Relaxed structures: NaAlPH

In NaAlPH, a fraction x of the Al atoms was replaced by Ga. Every composition used one cell of 16 atoms with 4 of these sites, and the atoms and the lattice relaxed.

NaAlPH (Cmc21), relaxed in r2SCAN (VASP):
{"group": "Cmc2_1", "cell": {"a": 3.853, "b": 6.671, "c": 10.72}, "sites": [["Al", "4a", 0, 0.4998, 0.2623], ["H", "4a", 0, 0.4998, 0.4173], ["Na", "4a", 0, 0.1662, 0.4993], ["P", "4a", 0, 0.1664, 0.1905]]}

NaAlPH (Cmc21), relaxed in PBEsol (VASP):
{"group": "Cmc2_1", "cell": {"a": 3.85, "b": 6.663, "c": 10.722}, "sites": [["Al", "4a", 0, 0, 0.7624], ["H", "4a", 0, 0.0001, 0.4189], ["Na", "4a", 0, 0.3332, 0.9992], ["P", "4a", 0, 0.3334, 0.6889]]}

Na4Al3GaP4H4 (Cm), relaxed in PBEsol (VASP):
{"group": "Cm", "cell": {"a": 22.443, "b": 3.845, "c": 6.652, "beta": 107.24}, "sites": [["Al", "2a", 0.1309, 0, 0.1309], ["Al", "2a", 0.131, 0.5, 0.6309], ["Al", "2a", 0.3817, 0, 0.3817], ["Ga", "2a", 0.3825, 0.5, 0.883], ["H", "2a", 0.2092, 0, 0.2088], ["H", "2a", 0.2092, 0.5, 0.7091], ["H", "2a", 0.4592, 0.5, 0.9591], ["H", "2a", 0.46, 0, 0.4604], ["Na", "2a", 0.2492, 0.5, 0.0821], ["Na", "2a", 0.2502, 0, 0.5837], ["Na", "2a", 0.4992, 0, 0.1674], ["Na", "2a", 0.4993, 0.5, 0.6645], ["P", "2a", 0.0939, 0.5, 0.9274], ["P", "2a", 0.0941, 0, 0.4274], ["P", "2a", 0.3445, 0, 0.0109], ["P", "2a", 0.3448, 0.5, 0.5116]]}

Na2AlGaP2H2 (Cm), relaxed in PBEsol (VASP):
{"group": "Cm", "cell": {"a": 22.428, "b": 3.839, "c": 6.64, "beta": 107.21}, "sites": [["Al", "2a", 0.1315, 0, 0.1314], ["Al", "2a", 0.3815, 0, 0.3815], ["Ga", "2a", 0.1322, 0.5, 0.6328], ["Ga", "2a", 0.3822, 0.5, 0.8816], ["H", "2a", 0.2089, 0.5, 0.7088], ["H", "2a", 0.2097, 0, 0.2103], ["H", "2a", 0.4589, 0.5, 0.9588], ["H", "2a", 0.4598, 0, 0.4594], ["Na", "2a", 0.2489, 0.5, 0.4144], ["Na", "2a", 0.2498, 0, 0.9178], ["Na", "2a", 0.4988, 0, 0.8302], ["Na", "2a", 0.4999, 0.5, 0.3349], ["P", "2a", 0.0941, 0, 0.7607], ["P", "2a", 0.0943, 0.5, 0.261], ["P", "2a", 0.344, 0, 0.6778], ["P", "2a", 0.3444, 0.5, 0.1774]]}

Na4AlGa3P4H4 (Cm), relaxed in PBEsol (VASP):
{"group": "Cm", "cell": {"a": 22.418, "b": 3.832, "c": 6.629, "beta": 107.2}, "sites": [["Al", "2a", 0.3688, 0.5, 0.8687], ["Ga", "2a", 0.1173, 0, 0.1172], ["Ga", "2a", 0.1173, 0.5, 0.6172], ["Ga", "2a", 0.368, 0, 0.3686], ["H", "2a", 0.0405, 0, 0.0402], ["H", "2a", 0.0405, 0.5, 0.5403], ["H", "2a", 0.2904, 0.5, 0.7909], ["H", "2a", 0.2913, 0, 0.2913], ["Na", "2a", 0.0006, 0, 0.3341], ["Na", "2a", 0.0016, 0.5, 0.8345], ["Na", "2a", 0.2506, 0, 0.9159], ["Na", "2a", 0.2507, 0.5, 0.419], ["P", "2a", 0.1555, 0, 0.4887], ["P", "2a", 0.1556, 0.5, 0.9891], ["P", "2a", 0.4061, 0, 0.0729], ["P", "2a", 0.4063, 0.5, 0.5727]]}

NaGaPH (Cmc21), relaxed in r2SCAN (VASP):
{"group": "Cmc2_1", "cell": {"a": 3.835, "b": 6.639, "c": 10.696}, "sites": [["Ga", "4a", 0, 0.0005, 0.7352], ["H", "4a", 0, 0, 0.5821], ["Na", "4a", 0, 0.3328, 0.5023], ["P", "4a", 0, 0.3338, 0.811]]}

NaGaPH (Cmc21), relaxed in PBEsol (VASP):
{"group": "Cmc2_1", "cell": {"a": 3.825, "b": 6.618, "c": 10.703}, "sites": [["Ga", "4a", 0, 0, 0.2649], ["H", "4a", 0, 0.0002, 0.4185], ["Na", "4a", 0, 0.3332, 0.9978], ["P", "4a", 0, 0.3334, 0.6881]]}
